Orthorhombic SrPbHf2O6 from first principles

SrPbHf2O6 was modelled from SrPbZr2O6 (Pmm2; itself made from PbTiO3 by substitution) by replacing Zr by Hf.

We optimised the atoms and lattice with plane-wave PBE in VASP, keeping the symmetry. We then ran G0W0@PBEsol (VASP) on the result. For comparison we relaxed it with the machine-learned potential MACE-MPA-0.

Computing times, on virtual CPUs of a shared server
Method | k-points | One run
PBE (VASP) | 6×3×6 | not given
rSCAN (VASP) | 6×3×6 | not given
HSE06@PBE (GPAW) | 3×2×3 | 3 min on 2 CPUs
G0W0@PBEsol (VASP) | 3×1×3 | not given
MACE-MPA-0 | n/a | under 1 s on 1 CPU
One run is the wall time to compute the 10-atom cell from scratch, at fixed geometry with those k-points, plus any analysis of its bands, orbitals and charges, which differs between methods.

A machine-learned potential finds that this structure, once disturbed, distorts and gains at least 17 meV per atom. The G0W0@PBEsol k-mesh misses a band edge, which was reached by a step of 0.59 eV along the PBE bands. Spin-orbit coupling is left out of the properties listed below, though the crystal holds Pb. In PBE, the conduction edge lies off the points of symmetry and was only roughly located, which at times puts the electron mass 10% or more off.

Orthorhombic, Pmm2 (No. 25), with a = 4.141 Å, b = 8.300 Å, c = 4.185 Å
O 1c (1/2, 0, 0.479), 2g (0, 0.249, 0.497), 2h (1/2, 0.235, 0.971), 1d (1/2, 1/2, 0.510)
Sr 1a (0, 0, 0.927)
Hf 2h (1/2, 0.247, 0.452)
Pb 1b (0, 1/2, 0.865)

Pb has 4 O at 2.55 to 2.59 Å.

Band gap (eV): PBE gives 3.33, G0W0@PBEsol gives 4.17
Formation energy (eV/atom): PBE gives −2.981, MACE-MPA-0 gives −3.131
Volume per atom (Å³): PBE gives 14.38, MACE-MPA-0 gives 14.43
Bulk modulus (GPa): MACE-MPA-0 gives 149
Harmonic-mean electron mass (m_e): PBE gives 1.064

In PBE the gap is nearly direct; the valence edge is mainly O p; the conduction edge is mainly Pb p and O p. In GPAW, PBE gives a harmonic-mean electron mass of 0.943 m_e.

At 0 K, MACE-MPA-0 finds it unstable, with imaginary vibration in a supercell of 40 atoms (down to 105i cm⁻¹).